Monoclinic Pd3InSn from first principles

The starting structure is a calculated one from the Alexandria database (agm005857969).

How was it computed?
r2SCAN: meta-GGA DFT (our DFT code), gave the structure
PBEsol: plane-wave DFT (our DFT code), relaxed for itself
SevenNet-0: machine-learned potential, relaxed for itself

Computing times, on virtual CPUs of a shared AMD EPYC server
Method | k-points | One run
r2SCAN (our DFT code) | 9×9×4 | 2.5 min on 1 CPU
r2SCAN (VASP) | 9×9×4 | not given
PBEsol (our DFT code) | 9×9×4 | 84 s on 1 CPU
r2SCAN+rVV10 (our DFT code) | 9×9×4 | 69 s on 2 CPUs
HSE06 (our DFT code) | 9×9×4 | 68 s on 12 CPUs
SevenNet-0 | n/a | under 1 s on 1 CPU
One run is the wall time to compute the 10-atom cell from scratch, at fixed geometry with those k-points, plus any analysis of its bands, orbitals and charges, which differs between methods.

The density of states is a broadened average over interpolated bands, and can be 20% or more from the value at the Fermi level itself.

Where are the atoms?
The crystal is monoclinic (C2/m). Its primitive cell in extended XYZ format, in Å:
10
Lattice="4.9308 -2.0164 0.022 4.9308 2.0164 0.022 -0.6602 0 8.6532" pbc="T T T"
Pd 0.331 0 3.079
Pd 8.87 0 5.618
Pd 1.976 0 6.491
Pd 7.225 0 2.206
Pd 4.173 0 1.219
Pd 5.029 0 7.479
In 3.226 0 3.815
In 5.975 0 4.882
Sn 1.357 0 0.607
Sn 7.844 0 8.09

What does the calculation predict?
Property | r2SCAN | PBEsol | SevenNet-0
Formation energy (eV/atom) | −0.481 | −0.493 | −0.503
Volume per atom (Å³) | 17.21 | 16.84 | 17.77
Bulk modulus (GPa) | n/a | 141 | 118
Density of states at E_F (states/eV per atom) | 0.30 | 0.31 | n/a
Shear modulus (GPa) | n/a | 32 | 19
Debye temperature from elasticity (K) | n/a | 225 | 177
Highest phonon at Γ (cm⁻¹) | n/a | 197 | 179

It has no band gap in r2SCAN. It has none in HSE06 either.

What is known of its stability?
At 0 K, PBEsol finds no imaginary vibration at the zone centre.